Relaxed structures: SrTiO3

In SrTiO3, a fraction x of the Sr atoms was replaced by Ba. Every composition used one cell of 10 atoms with 2 of these sites, and the atoms and the lattice relaxed.

SrTiO3 (I4/mcm), relaxed in PBEsol+U (ABINIT):
{"group": "I4/mcm", "cell": {"a": 5.51, "c": 7.858}, "sites": [["O", "4a", 0, 0, 0.25], ["O", "8h", 0.2204, 0.2796, 0], ["Sr", "4b", 0, 0.5, 0.25], ["Ti", "4c", 0, 0, 0]]}
